Relaxed structures: GaAl5Sb6

One point defect at a time was put into GaAl5Sb6: Al-on-Sb antisite (site 1 of 6); Sb vacancy (site 4 of 6); Al interstitial. The perfect cell has 48 atoms. Its lattice was held, and the atoms relaxed.

GaAl5Sb6 (P3m1), relaxed in LDA (VASP):
{"group": "P3m1", "cell": {"a": 4.328, "c": 21.171}, "sites": [["Al", "1a", 0, 0, 0], ["Al", "1b", "1/3", "2/3", 0.1671], ["Al", "1b", "1/3", "2/3", 0.6656], ["Al", "1c", "2/3", "1/3", 0.3342], ["Al", "1c", "2/3", "1/3", 0.8328], ["Ga", "1a", 0, 0, 0.5], ["Sb", "1a", 0, 0, 0.1253], ["Sb", "1a", 0, 0, 0.624], ["Sb", "1b", "1/3", "2/3", 0.2924], ["Sb", "1b", "1/3", "2/3", 0.791], ["Sb", "1c", "2/3", "1/3", 0.4594], ["Sb", "1c", "2/3", "1/3", 0.9581]]}

A neutral Al-on-Sb antisite (site 1 of 6) in GaAl5Sb6 (P3m1), 48-atom cell, relaxed in LDA (VASP):
{"group": "P3m1", "cell": {"a": 8.655, "c": 21.171}, "sites": [["Al", "1a", 0, 0, 0.0467], ["Al", "1a", 0, 0, 0.1653], ["Al", "1a", 0, 0, 0.6655], ["Al", "1b", "1/3", "2/3", 0.0006], ["Al", "1c", "2/3", "1/3", 0.3342], ["Al", "1c", "2/3", "1/3", 0.8311], ["Al", "3d", 0.0003, 0.5002, 0.6654], ["Al", "3d", 0.0016, 0.5008, 0.1679], ["Al", "3d", 0.1669, 0.3337, 0.8324], ["Al", "3d", 0.1674, 0.3349, 0.3352], ["Al", "3d", 0.3237, 0.1619, 0.9989], ["Ga", "1b", "1/3", "2/3", 0.5009], ["Ga", "3d", 0.3334, 0.1667, 0.4998], ["Sb", "1a", 0, 0, 0.5403], ["Sb", "1b", "1/3", "2/3", 0.3774], ["Sb", "1b", "1/3", "2/3", 0.8751], ["Sb", "1c", "2/3", "1/3", 0.2087], ["Sb", "1c", "2/3", "1/3", 0.7062], ["Sb", "3d", 0.1661, 0.3322, 0.2102], ["Sb", "3d", 0.1668, 0.3335, 0.7072], ["Sb", "3d", 0.3334, 0.1667, 0.3759], ["Sb", "3d", 0.3345, 0.1673, 0.874], ["Sb", "3d", 0.5001, 0.0003, 0.5404], ["Sb", "3d", 0.5006, 0.0012, 0.0421]]}

A neutral Sb vacancy (site 4 of 6) in GaAl5Sb6 (P3m1), 48-atom cell, relaxed in LDA (VASP):
{"group": "P3m1", "cell": {"a": 8.655, "c": 21.171}, "sites": [["Al", "1a", 0, 0, 0.1683], ["Al", "1a", 0, 0, 0.6144], ["Al", "1b", "1/3", "2/3", 0.9939], ["Al", "1c", "2/3", "1/3", 0.347], ["Al", "1c", "2/3", "1/3", 0.83], ["Al", "3d", 0.0079, 0.504, 0.6673], ["Al", "3d", 0.1624, 0.3248, 0.8242], ["Al", "3d", 0.1656, 0.3312, 0.3387], ["Al", "3d", 0.3332, 0.1666, 0.9987], ["Al", "3d", 0.5007, 0.0014, 0.1693], ["Ga", "1b", "1/3", "2/3", 0.5038], ["Ga", "3d", 0.3031, 0.1515, 0.5143], ["Sb", "1a", 0, 0, 0.0423], ["Sb", "1b", "1/3", "2/3", 0.3791], ["Sb", "1b", "1/3", "2/3", 0.8641], ["Sb", "1c", "2/3", "1/3", 0.2161], ["Sb", "1c", "2/3", "1/3", 0.7049], ["Sb", "3d", 0.0019, 0.5009, "1/24"], ["Sb", "3d", 0.1524, 0.3049, 0.6972], ["Sb", "3d", 0.1663, 0.3326, 0.212], ["Sb", "3d", 0.3258, 0.1629, 0.3866], ["Sb", "3d", 0.3322, 0.1661, 0.8726], ["Sb", "3d", 0.5003, 0.0006, 0.5426]]}

A neutral Al interstitial in GaAl5Sb6 (P3m1), 48-atom cell, relaxed in LDA (VASP):
{"group": "P3m1", "cell": {"a": 8.655, "c": 21.171}, "sites": [["Al", "1a", 0, 0, 0.4914], ["Al", "1a", 0, 0, 0.9983], ["Al", "1b", "1/3", "2/3", 0.3314], ["Al", "1b", "1/3", "2/3", 0.8337], ["Al", "1c", "2/3", "1/3", 0.1636], ["Al", "1c", "2/3", "1/3", 0.6627], ["Al", "3d", 0.0004, 0.5002, 0.9986], ["Al", "3d", 0.1669, 0.3337, 0.1648], ["Al", "3d", 0.1694, 0.3388, 0.6642], ["Al", "3d", 0.3335, 0.1667, 0.8326], ["Al", "3d", 0.3368, 0.1684, 0.3301], ["Ga", "1a", 0, 0, 0.6184], ["Ga", "3d", 0.5019, 0.0037, 0.4968], ["Sb", "1a", 0, 0, 0.3676], ["Sb", "1a", 0, 0, 0.8733], ["Sb", "1b", "1/3", "2/3", 0.2065], ["Sb", "1b", "1/3", "2/3", 0.7087], ["Sb", "1c", "2/3", "1/3", 0.0389], ["Sb", "1c", "2/3", "1/3", 0.5382], ["Sb", "3d", 0.1666, 0.3331, 0.0397], ["Sb", "3d", 0.1682, 0.3364, 0.5368], ["Sb", "3d", 0.3345, 0.1672, 0.2054], ["Sb", "3d", 0.3365, 0.1682, 0.707], ["Sb", "3d", 0.5, 0, 0.8737], ["Sb", "3d", 0.5, 0.0001, 0.3726]]}
